Hf3Ni4Ge4 (Immm)

The starting structure is Materials Project mp-10076.

Method
VASP relaxed the atoms and the lattice in PBE, with PBE PAW potentials (Ni_pv, Ge_d, Hf_pv), a 520 eV cutoff, Gaussian smearing of 0.1 eV and 7×7×7 k-points along the computed cell's own vectors. The spins are collinear and spin–orbit coupling is left out, so no moment has an orbital part. An atom's moment is the part within a sphere round it, so the atoms' moments needn't add up to the cell's.

Computing times, on virtual CPUs of a shared server
Method | k-points | Work | Runs | Total CPU time
PBE (VASP) | 7×7×7 | 1 cell of 11 atoms, relaxed | 6 | 7.8 h
A total includes any relaxation, mostly from another method's geometry, and further runs for band edges, spin states, other properties or references, whose cells and meshes can differ.

The PBE formation energy is against the pure elements, each relaxed by the same method, and has no fitted corrections. In a test on known compounds, such values lay typically 0.05 eV per atom from measured enthalpies, and over 0.18 in one case of ten. It doesn't show whether the crystal is stable against other compounds.

Structure
The crystal is orthorhombic, Immm (No. 71), with a = 3.912 Å, b = 6.513 Å, c = 12.921 Å. These and the sites are of the conventional cell, and the computed one has 11 atoms.

Element | Site | Position | Spin moment in PBE (μB)
Ni | 8l | 0, 0.2998, 0.1767 | 0.00
Ge | 4i | 0, 0, 0.2868 | 0.00
Ge | 4g | 0, 0.2002, 0 | 0.00
Hf | 4j | 1/2, 0, 0.1280 | 0.00
Hf | 2c | 0, 0, 1/2 | 0.00

Results
Property | Method and value
Net spin moment of the 11-atom cell | PBE gives 0.00 μB
Formation energy | PBE gives −0.662 eV/atom
Volume | PBE gives 14.96 Å³ per atom

In PBE the state given has no atom with a moment of 0.1 μB or more, and no gap or one of under 0.1 eV. Its spins started with sizes of 1.5 μB on Ni. The crystal was first relaxed from a start with parallel spins, and two other patterns of signs were then tried at that geometry. Both ended with much the same moments as the first. An order that wasn't tried may lie lower. The relaxation kept the symmetry of the atoms and their starting spins. Any distortions of under 0.02 Å were then averaged out.